Relaxed structures: TiTa3NbC5

A uniaxial stress strained TiTa3NbC5 along [001]. Positive strain is tensile. Indices refer to the conventional cell of the ordered crystal (Imm2). The atoms and the rest of the lattice relaxed, so that the only stress is the imposed one.

TiTa3NbC5 (Imm2), -0.75% uniaxial strain along [001], relaxed in PBE (VASP):
{"group": "Imm2", "cell": {"a": 3.163, "b": 4.447, "c": 15.637}, "sites": [["C", "2b", 0, 0.5, 0.0001], ["C", "2b", 0, 0.5, 0.2], ["C", "2b", 0, 0.5, 0.4015], ["C", "2b", 0, 0.5, 0.5973], ["C", "2b", 0, 0.5, 0.801], ["Nb", "2a", 0, 0, 0.1988], ["Ta", "2a", 0, 0, 0.4017], ["Ta", "2a", 0, 0, 0.5988], ["Ta", "2a", 0, 0, 0.8005], ["Ti", "2a", 0, 0, 0.0003]]}

TiTa3NbC5 (Imm2), +0.75% uniaxial strain along [001], relaxed in PBE (VASP):
{"group": "Imm2", "cell": {"a": 3.147, "b": 4.44, "c": 15.873}, "sites": [["C", "2b", 0, 0.5, 0.0001], ["C", "2b", 0, 0.5, 0.1999], ["C", "2b", 0, 0.5, 0.4014], ["C", "2b", 0, 0.5, 0.5974], ["C", "2b", 0, 0.5, 0.8011], ["Nb", "2a", 0, 0, 0.1989], ["Ta", "2a", 0, 0, 0.4018], ["Ta", "2a", 0, 0, 0.5988], ["Ta", "2a", 0, 0, 0.8004], ["Ti", "2a", 0, 0, 0.0003]]}

TiTa3NbC5 (Imm2), +1.5% uniaxial strain along [001], relaxed in PBE (VASP):
{"group": "Imm2", "cell": {"a": 3.139, "b": 4.437, "c": 15.991}, "sites": [["C", "2b", 0, 0.5, 0.0001], ["C", "2b", 0, 0.5, 0.1999], ["C", "2b", 0, 0.5, 0.4013], ["C", "2b", 0, 0.5, 0.5974], ["C", "2b", 0, 0.5, 0.8012], ["Nb", "2a", 0, 0, 0.1989], ["Ta", "2a", 0, 0, 0.4019], ["Ta", "2a", 0, 0, 0.5988], ["Ta", "2a", 0, 0, 0.8003], ["Ti", "2a", 0, 0, 0.0003]]}

TiTa3NbC5 (Imm2), +1.5% uniaxial strain along [001], other dimensions held, relaxed in PBE (VASP):
{"group": "Imm2", "cell": {"a": 3.155, "b": 4.444, "c": 15.991}, "sites": [["C", "2b", 0, 0.5, 0.0001], ["C", "2b", 0, 0.5, 0.1999], ["C", "2b", 0, 0.5, 0.4012], ["C", "2b", 0, 0.5, 0.5975], ["C", "2b", 0, 0.5, 0.8012], ["Nb", "2a", 0, 0, 0.1989], ["Ta", "2a", 0, 0, 0.4019], ["Ta", "2a", 0, 0, 0.5988], ["Ta", "2a", 0, 0, 0.8003], ["Ti", "2a", 0, 0, 0.0003]]}
